Computed properties of LiZr4P4Cl4 (R-3m)

This crystal was modelled from LiZr4N4Cl4 (R-3m) by replacing N by P.

We optimised the atoms and lattice with plane-wave PBE+D3(BJ) in VASP, keeping the symmetry.

Computing times, on virtual CPUs of a shared server
Method | k-points | One run
PBE+D3(BJ) (VASP) | 9×9×9 | 2.7 min on 8 CPUs
One run is the wall time to compute the 13-atom cell from scratch, at fixed geometry with those k-points, plus any analysis of its bands, orbitals and charges, which differs between methods.

The cell's proportions changed by 33% as it relaxed. A machine-learned potential finds that this structure, once disturbed, distorts and gains at least 144 meV per atom. The density of states is a broadened average over interpolated bands, and can be 20% or more from the value at the Fermi level itself. The orbitals' densities at the program's own Fermi level add up to more than the PBE+D3(BJ) density of states. Two such values in three are over 10% too low, and some by half. The formation energy's elemental references include orthorhombic P.

The crystal is trigonal (R-3m). Its primitive cell in POSCAR format:
LiZr4P4Cl4
1.0
-2.19 -3.7932 0
4.38 0 0
0 2.5288 16.9352
Li P Cl Zr
1 4 4 4
Direct
0 0 0
0.1153 0.5577 0.673
0.1285 0.0642 0.1927
0.8715 0.9358 0.8073
0.8847 0.4423 0.327
0.3779 0.189 0.5669
0.3778 0.6889 0.0667
0.6222 0.3111 0.9333
0.6221 0.811 0.4331
0.2126 0.6063 0.8188
0.2298 0.1149 0.3447
0.7702 0.8851 0.6553
0.7874 0.3937 0.1812

Formation energy (eV/atom): PBE+D3(BJ) gives −1.117
Volume per atom (Å³): PBE+D3(BJ) gives 21.64
Density of states within 0.4 eV of E_F (states/eV per atom): PBE+D3(BJ) gives 0.26

It has no band gap in PBE+D3(BJ), and the states at the Fermi level are mainly Zr d. Local-orbital vdW-DF-C09 in the program SIESTA has no result, as it relaxes the crystal to another structure.